Relaxed structures: GaAl3N4

In GaAl3N4, one N atom in 16 (site 2 of 4) was replaced by C or O. All runs used one cell of 32 atoms, in which the atoms and the lattice relaxed.

GaAl3N4 (Pm), relaxed in r2SCAN (VASP):
{"group": "Pm", "cell": {"a": 5.038, "b": 3.125, "c": 5.41, "beta": 90.05}, "sites": [["Al", "1a", 0.0002, 0, 0.335], ["Al", "1a", 0.4998, 0, 0.6673], ["Al", "1b", 0.0006, 0.5, 0.8315], ["Ga", "1b", 0.499, 0.5, 0.1662], ["N", "1a", 0.1224, 0, 0.6671], ["N", "1a", 0.6253, 0, 0.3413], ["N", "1b", 0.1096, 0.5, 0.1663], ["N", "1b", 0.6232, 0.5, 0.8253]]}

C substituting for N (site 2 of 4) in GaAl3N4 (Pm), 1 in 16, spin-polarized, relaxed in r2SCAN (VASP):
32
Lattice="-5.0657 0 5.4572 5.0123 0 5.4077 -5.039 6.2869 0.0247" pbc="T T T"
N -1.897 1.59 0.988
N 0.626 0 1.81
Al -2.531 3.151 1.832
N -1.899 0 3.584
Al 0.005 0 3.623
C 3.07 0 3.635
Al -5.07 3.138 3.635
N -1.917 3.133 3.598
Al -0.031 3.149 3.61
N -4.511 1.563 4.545
Ga -2.534 1.569 4.523
N 0.501 1.593 4.534
Ga 2.473 1.597 4.544
Ga -7.573 4.718 4.548
N -4.538 4.694 4.559
Ga -2.566 4.69 4.569
Al -0.027 1.582 6.342
Al -0.026 4.711 6.347
Al -5.065 1.576 6.371
N -1.931 1.582 6.375
N -6.97 4.705 6.4
Al -5.066 4.705 6.367
N -1.924 4.697 6.421
Al -2.525 0 7.185
N 0.601 0 7.205
Al 2.505 0 7.213
N 0.578 3.144 7.242
N -4.461 3.143 7.267
Al -2.558 3.136 7.264
Al 0.019 0 8.996
N -1.944 3.154 9.03
N -4.538 4.724 9.977

C substituting for N (site 2 of 4) in GaAl3N4 (Pm), 1 in 16, spin-polarized, relaxed in PBEsol (VASP):
32
Lattice="-5.0711 0 5.4612 5.0196 0 5.4135 -5.0453 6.2949 0.0239" pbc="T T T"
N -1.904 1.594 0.982
N 0.616 0 1.806
Al -2.536 3.157 1.832
N -1.901 0 3.593
Al 0.011 0 3.625
C 3.083 0 3.636
Al -5.073 3.141 3.639
N -1.922 3.138 3.607
Al -0.027 3.154 3.615
N -4.504 1.568 4.549
Ga -2.534 1.57 4.527
N 0.508 1.595 4.539
Ga 2.477 1.592 4.543
Ga -7.58 4.725 4.551
N -4.538 4.7 4.563
Ga -2.568 4.703 4.567
Al -0.026 1.581 6.35
Al -0.026 4.716 6.348
Al -5.072 1.579 6.372
N -1.936 1.582 6.377
N -6.981 4.713 6.4
Al -5.072 4.713 6.374
N -1.929 4.701 6.419
Al -2.535 0 7.201
N 0.604 0 7.214
Al 2.51 0 7.22
N 0.577 3.148 7.249
N -4.469 3.147 7.273
Al -2.561 3.137 7.269
Al 0.011 0 9.011
N -1.947 3.157 9.044
N -4.53 4.727 9.987

O substituting for N (site 2 of 4) in GaAl3N4 (Pm), 1 in 16, spin-polarized, relaxed in r2SCAN (VASP):
32
Lattice="-5.0824 0 5.4538 5.0532 0 5.4263 -5.0678 6.2165 0.0137" pbc="T T T"
N -1.875 1.583 1.009
N 0.647 0 1.839
Al -2.55 3.128 1.846
N -1.93 0 3.582
Al -0.032 0 3.629
Al -5.112 3.075 3.634
Al -0.044 3.141 3.621
N -1.942 3.204 3.618
Ga -2.544 1.592 4.527
N 0.473 1.582 4.536
Ga -7.612 4.624 4.541
N -4.595 4.634 4.55
N -4.519 1.541 4.561
Ga 2.45 1.455 4.61
Ga -2.617 4.761 4.624
Al -5.069 1.562 6.383
N -1.936 1.563 6.374
Al -0.032 1.559 6.352
N -1.89 4.633 6.449
N -7.003 4.653 6.387
Al -5.1 4.657 6.366
Al -0.001 4.655 6.37
Al -2.545 0 7.176
N 0.631 0 7.215
Al 2.529 0 7.217
N -4.469 3.122 7.28
Al -2.565 3.088 7.286
N 0.599 3.095 7.267
O -1.711 0 8.778
Al 0.088 0 9.017
N -1.957 3.013 9.058
N -4.533 4.675 10.001

O substituting for N (site 2 of 4) in GaAl3N4 (Pm), 1 in 16, spin-polarized, relaxed in PBEsol (VASP):
32
Lattice="-5.0847 0 5.4513 5.0618 0 5.4296 -5.0732 6.2522 0.0108" pbc="T T T"
N -1.888 1.585 0.988
N 0.638 0 1.83
Al -2.551 3.141 1.838
N -1.927 0 3.585
Al -0.022 0 3.626
Al -5.107 3.101 3.631
N -1.936 3.19 3.614
Al -0.034 3.151 3.62
Ga -2.541 1.586 4.529
N 0.495 1.584 4.536
Ga -7.614 4.666 4.54
N -4.578 4.668 4.547
Ga 2.466 1.521 4.594
N -4.514 1.555 4.554
Ga -2.607 4.731 4.604
Al -5.073 1.57 6.376
N -1.935 1.568 6.379
Al -0.027 1.567 6.356
N -7.009 4.684 6.39
Al -5.101 4.685 6.366
N -1.9 4.668 6.429
Al 0 4.682 6.366
Al -2.551 0 7.194
N 0.625 0 7.223
Al 2.531 0 7.221
N -4.471 3.137 7.273
Al -2.563 3.111 7.278
N 0.602 3.115 7.262
O -1.752 0 8.847
Al 0.083 0 9.031
N -1.948 3.062 9.055
N -4.526 4.698 9.995
